Monoclinic In2Ga2AlSb5 from first principles

This crystal was built from In2Ga2AlSb5 (I-4m2; itself made from GaSb by substitution) by rearranging the Al and In atoms into a pattern of space group C2.

Method
The geometry is from HSE06 (VASP, 450 eV cutoff) under symmetry constraints. Values from r2SCAN (VASP) follow a separate relaxation.

Computing times, on virtual CPUs of a shared Intel Xeon server
Method | k-points | One run
HSE06 (VASP) | 2×2×2 | 16 min on 16 CPUs
r2SCAN (VASP) | 4×4×4 | 2.6 min on 16 CPUs
MN12-SX (VASP) | 2×2×2 | 9.3 min on 16 CPUs
One run is the wall time to compute the 20-atom cell from scratch, at fixed geometry with those k-points, plus any analysis of its bands, orbitals and charges, which differs between methods. Semilocal runs correct the energies, forces and stresses of HSE06 (VASP) for a coarse k-mesh, and a single run's time leaves them out.

Spin-orbit coupling is left out of the properties listed below, though the crystal holds Sb. The HSE06 k-mesh is coarse, which can put its gap about 0.1 eV off.

Structure
The crystal is monoclinic (C2). Its primitive cell in extended XYZ format, in Å:
20
Lattice="-4.4567 4.4543 0 -4.4551 -4.4526 0 2.2276 2.2263 15.7848" pbc="T T T"
Al 0 0 15.727
Al -2.228 -2.226 12.524
In -4.456 0.001 15.728
In -2.228 2.227 12.539
In 0 0 3.213
In -4.456 0.001 3.256
Ga -2.228 2.227 6.429
Ga -2.228 -2.226 6.433
Ga 0 0 9.444
Ga -4.456 0.001 9.419
Sb -4.445 2.231 7.931
Sb -0.012 2.224 7.931
Sb -2.213 4.529 10.928
Sb -2.243 -0.075 10.928
Sb -4.545 2.312 14.128
Sb 0.088 2.142 14.128
Sb -4.542 2.206 1.534
Sb -4.37 -2.205 1.534
Sb -6.694 -0.007 4.939
Sb -2.218 0.009 4.939

Properties
Method | Band gap (eV) | Formation energy (eV/atom) | Volume per atom (Å³)
HSE06 | 0.74 | −0.237 | 31.32
r2SCAN | 0.42 | −0.230 | 31.42

In HSE06 the gap is direct in this ordered cell; the valence edge is mainly Sb p; the conduction edge is mainly Sb s and Ga s. PBEsol in the program VASP disagrees on the band gap, giving 0.04 eV. The machine-learned potential PET-OMat-S+D3(BJ) disagrees on the formation energy, giving −0.048 eV/atom.

Stability
At 0 K, the machine-learned potential PET-OMat-S+D3(BJ) finds no imaginary vibration in a supercell of 80 atoms.